Relaxed structures: LiBiO3

In LiBiO3, every Bi atom was replaced by As or Sb. Each began in the structure of LiBiO3, and the atoms and the lattice relaxed within its symmetry.

LiAsO3 (R-3), relaxed in r2SCAN+D4 (VASP):
{"group": "R-3", "cell": {"a": 4.803, "c": 14.007}, "sites": [["As", "6c", 0, 0, 0.3391], ["Li", "6c", 0, 0, 0.1361], ["O", "18f", 0.0088, 0.6331, 0.9264]]}

LiSbO3 (R-3), relaxed in r2SCAN (our DFT code):
{"group": "R-3", "cell": {"a": 5.211, "c": 14.441}, "sites": [["Li", "6c", 0, 0, 0.1302], ["O", "18f", 0.0136, 0.6417, 0.9238], ["Sb", "6c", 0, 0, 0.3415]]}

LiSbO3 (R-3), relaxed in r2SCAN+D4 (VASP):
{"group": "R-3", "cell": {"a": 5.192, "c": 14.227}, "sites": [["Li", "6c", 0, 0, 0.1322], ["O", "18f", 0.0149, 0.6436, 0.9227], ["Sb", "6c", 0, 0, 0.3423]]}

LiSbO3 (R-3), held on the lattice of LiBiO3, relaxed in r2SCAN (our DFT code):
{"group": "R-3", "cell": {"a": 5.457, "c": 14.466}, "sites": [["Li", "6c", 0, 0, 0.1214], ["O", "18f", 0.0109, 0.3769, 0.9258], ["Sb", "6c", 0, 0, 0.34]]}

LiSbO3 (R-3), held on the lattice of LiBiO3, relaxed in PBEsol (our DFT code):
{"group": "R-3", "cell": {"a": 5.463, "c": 14.454}, "sites": [["Li", "6c", 0, 0, 0.121], ["O", "18f", 0.0114, 0.3764, 0.925], ["Sb", "6c", 0, 0, 0.3402]]}

LiSbO3 (R-3), held on the lattice of LiBiO3, relaxed in r2SCAN+D4 (VASP):
{"group": "R-3", "cell": {"a": 5.444, "c": 14.277}, "sites": [["Li", "6c", 0, 0, 0.122], ["O", "18f", 0.0116, 0.3761, 0.9249], ["Sb", "6c", 0, 0, 0.3405]]}
